Hexagonal V2Fe3Si from first principles

The starting structure is a calculated one from the Alexandria database (agm002242696).

r2SCAN: meta-GGA DFT (our DFT code), gave the structure
PBEsol: plane-wave DFT (our DFT code), relaxed for itself
MACE-MPA-0: machine-learned potential, relaxed for itself
vdW-DF2: plane-wave DFT (VASP), at the r2SCAN geometry

Computing times, on virtual CPUs of a shared AMD EPYC server
Method | k-points | One run
r2SCAN (our DFT code) | 8×8×4 | 94 s on 2 CPUs
r2SCAN (VASP) | 8×8×4 | not given
PBEsol (our DFT code) | 8×8×4 | 67 s on 1 CPU
vdW-DF2 (VASP) | 8×8×4 | not given
r2SCAN+rVV10 (our DFT code) | 8×8×4 | 76 s on 1 CPU
MACE-MPA-0 | n/a | under 1 s on 1 CPU
PBEsol+DMFT (w2dynamics) | 8×8×4 | not given
One run is the wall time to compute the 12-atom cell from scratch, at fixed geometry with those k-points, plus any analysis of its bands, orbitals and charges, which differs between methods. DMFT's k-points and times are for primitive cells, which can have fewer atoms, and one run covers its bands and all the iterations of its loop.

r2SCAN tends to overstate a metal's moments. vdW-DF2 is the second nonlocal van der Waals functional, made for molecules. The density of states is a broadened average over interpolated bands, and can be 20% or more from the value at the Fermi level itself. Bulk V2Fe3Si was computed with parallel spins. At its relaxed geometry under PBEsol, the lower of two antiparallel starts ends within 15 meV per magnetic atom, so the true order is left open. That test may not hold for r2SCAN, which finds much larger moments.

Hexagonal, P63/mmc (No. 194), with a = 4.656 Å, c = 7.621 Å
Si 2a (0, 0, 0)
V 4f (1/3, 2/3, 0.065)
Fe 6h (0.3422, 0.1711, 1/4)

Formation energy (eV/atom): r2SCAN gives −0.230, PBEsol gives −0.375, MACE-MPA-0 gives −0.344
Spin moment per atom (μB): r2SCAN gives 0.99, PBEsol gives 0.76, vdW-DF2 gives 0.75
Volume per atom (Å³): r2SCAN gives 11.92, PBEsol gives 11.50, MACE-MPA-0 gives 11.89
Bulk modulus (GPa): PBEsol gives 231, MACE-MPA-0 gives 192
Density of states within 0.4 eV of E_F (states/eV per atom): r2SCAN gives 0.73, PBEsol gives 1.16, vdW-DF2 gives 1.23
Shear modulus (GPa): PBEsol gives 123, MACE-MPA-0 gives 80

It has no band gap in r2SCAN, and the states at the Fermi level are mainly V d and Fe d. The hybrid HSE06 in our DFT code has no result, as its electronic state failed the program's own checks. Dynamical mean-field theory (PBEsol+DMFT in w2dynamics; U = 6.6 eV and J = 0.82 eV on Fe d; U = 4.9 eV and J = 0.64 eV on V d) describes the paramagnet at 600 K. Such results depend on U and J. The paramagnet is a metal whose quasiparticles are damped, so its mass enhancement is rough. It has a mass enhancement of 2.1 and unscreened d moments of up to 0.9 μB.

At 0 K, PBEsol finds no imaginary vibration at the zone centre.